Relaxed structures: Mg5Pd

One point defect at a time was put into Mg5Pd: Mg vacancy (site 2 of 3); Pd vacancy; Mg-on-Pd antisite. The perfect cell has 24 atoms. Its lattice was held, and the atoms relaxed.

Mg5Pd (P4/mmm), relaxed in r2SCAN:
{"group": "P4/mmm", "cell": {"a": 3.235, "c": 11.573}, "sites": [["Mg", "1a", 0, 0, 0], ["Mg", "2g", 0, 0, 0.3711], ["Mg", "2h", 0.5, 0.5, 0.1856], ["Pd", "1d", 0.5, 0.5, 0.5]]}

Mg5Pd (P4/mmm), relaxed in PBEsol:
{"group": "P4/mmm", "cell": {"a": 3.219, "c": 11.63}, "sites": [["Mg", "1a", 0, 0, 0], ["Mg", "2g", 0, 0, 0.3717], ["Mg", "2h", 0.5, 0.5, 0.1861], ["Pd", "1d", 0.5, 0.5, 0.5]]}

A neutral Mg vacancy (site 2 of 3) in Mg5Pd (P4/mmm), 24-atom cell, relaxed in r2SCAN:
{"group": "I4mm", "cell": {"a": 6.471, "c": 23.147}, "sites": [["Mg", "2a", 0, 0, 0.001], ["Mg", "2a", 0, 0, 0.3061], ["Mg", "2a", 0, 0, 0.5039], ["Mg", "2a", 0, 0, 0.6841], ["Mg", "2a", 0, 0, 0.8111], ["Mg", "4b", 0, 0.5, 0.0026], ["Mg", "4b", 0, 0.5, 0.1861], ["Mg", "4b", 0, 0.5, 0.3127], ["Mg", "8c", 0.2433, 0.2433, 0.0978], ["Mg", "8c", 0.248, 0.248, 0.4065], ["Pd", "8c", 0.2494, 0.2494, 0.747]]}

A neutral Mg vacancy (site 2 of 3) in Mg5Pd (P4/mmm), 24-atom cell, relaxed in PBEsol:
{"group": "I4mm", "cell": {"a": 6.438, "c": 23.259}, "sites": [["Mg", "2a", 0, 0, 0.0013], ["Mg", "2a", 0, 0, 0.3064], ["Mg", "2a", 0, 0, 0.5041], ["Mg", "2a", 0, 0, 0.6844], ["Mg", "2a", 0, 0, 0.8104], ["Mg", "4b", 0, 0.5, 0.0029], ["Mg", "4b", 0, 0.5, 0.186], ["Mg", "4b", 0, 0.5, 0.3122], ["Mg", "8c", 0.2429, 0.2429, 0.0983], ["Mg", "8c", 0.2482, 0.2482, 0.4066], ["Pd", "8c", 0.2494, 0.2494, 0.2465]]}

A neutral Pd vacancy in Mg5Pd (P4/mmm), 24-atom cell, relaxed in r2SCAN:
{"group": "I4/mmm", "cell": {"a": 6.471, "c": 23.147}, "sites": [["Mg", "4e", 0, 0, 0.1573], ["Mg", "4e", 0, 0, 0.3414], ["Mg", "8f", 0.25, 0.25, 0.25], ["Mg", "8g", 0, 0.5, 0.1557], ["Mg", "16m", 0.2472, 0.2472, 0.4361], ["Pd", "2a", 0, 0, 0], ["Pd", "4c", 0, 0.5, 0]]}

A neutral Pd vacancy in Mg5Pd (P4/mmm), 24-atom cell, relaxed in PBEsol:
{"group": "I4/mmm", "cell": {"a": 6.438, "c": 23.259}, "sites": [["Mg", "4e", 0, 0, 0.1567], ["Mg", "4e", 0, 0, 0.3418], ["Mg", "8f", 0.25, 0.25, 0.25], ["Mg", "8g", 0, 0.5, 0.1555], ["Mg", "16m", 0.2464, 0.2464, 0.4365], ["Pd", "2a", 0, 0, 0], ["Pd", "4c", 0, 0.5, 0]]}

A neutral Mg-on-Pd antisite in Mg5Pd (P4/mmm), 24-atom cell, relaxed in r2SCAN:
{"group": "I4/mmm", "cell": {"a": 6.471, "c": 23.147}, "sites": [["Mg", "2b", 0, 0, 0.5], ["Mg", "4e", 0, 0, 0.1622], ["Mg", "4e", 0, 0, 0.3436], ["Mg", "8f", 0.25, 0.25, 0.25], ["Mg", "8g", 0, 0.5, 0.1587], ["Mg", "16m", 0.2383, 0.2383, 0.0679], ["Pd", "2a", 0, 0, 0], ["Pd", "4c", 0, 0.5, 0]]}

A neutral Mg-on-Pd antisite in Mg5Pd (P4/mmm), 24-atom cell, relaxed in PBEsol:
{"group": "I4/mmm", "cell": {"a": 6.438, "c": 23.259}, "sites": [["Mg", "2b", 0, 0, 0.5], ["Mg", "4e", 0, 0, 0.162], ["Mg", "4e", 0, 0, 0.344], ["Mg", "8f", 0.25, 0.25, 0.25], ["Mg", "8g", 0, 0.5, 0.1585], ["Mg", "16m", 0.2383, 0.2383, 0.0676], ["Pd", "2a", 0, 0, 0], ["Pd", "4c", 0, 0.5, 0]]}
